Computed properties of ScVO2Se2 (P-6m2)

This crystal was built from InVS2Se2 (P-6m2; itself made from WSe2 by substitution) by replacing S by O, then replacing In by Ga, then replacing Ga by Sc.

VASP relaxed the cell in PBE+D3(BJ), with PBE PAW potentials (O, Sc_sv, V_sv, Se), a 520 eV cutoff, Gaussian smearing of 0.1 eV. That geometry also served for LDA (GPAW).

Computing times, on virtual CPUs of a shared server
Method | k-points | One run
PBE+D3(BJ) (VASP) | 14×14×3 | not given
LDA (GPAW) | 14×14×3 | 6.9 min on 4 CPUs
One run is the wall time to compute the 6-atom cell from scratch, at fixed geometry with those k-points, plus any analysis of its bands, orbitals and charges, which differs between methods.

A machine-learned potential finds that this structure, once disturbed, distorts and gains at least 303 meV per atom. The density of states is a broadened average over interpolated bands, and can be 20% or more from the value at the Fermi level itself. The spins were started parallel, and another order may lie lower.

The crystal is hexagonal (P-6m2). Its primitive cell in POSCAR format:
ScVO2Se2
1.0
2.9189 0 0
-1.4594 2.5278 0
0 0 11.9459
O V Se Sc
2 1 2 1
Direct
0.6667 0.3333 0.0936
0.6667 0.3333 0.9064
0.3333 0.6667 0
0.3333 0.6667 0.6773
0.3333 0.6667 0.3227
0.6667 0.3333 0.5

Method | Formation energy (eV/atom) | Spin moment per atom (μB) | Volume per atom (Å³) | Density of states at E_F (states/eV per atom)
PBE+D3(BJ) | −1.254 | 0.04 | 14.69 | 0.61
LDA | n/a | 0.00 | n/a | 0.69

It has no band gap in PBE+D3(BJ), and the states at the Fermi level are mainly V d and Sc d. With 19×19×4 k-points in place of 14×14×3, PBE+D3(BJ) gives a spin moment per atom of 0.07 μB.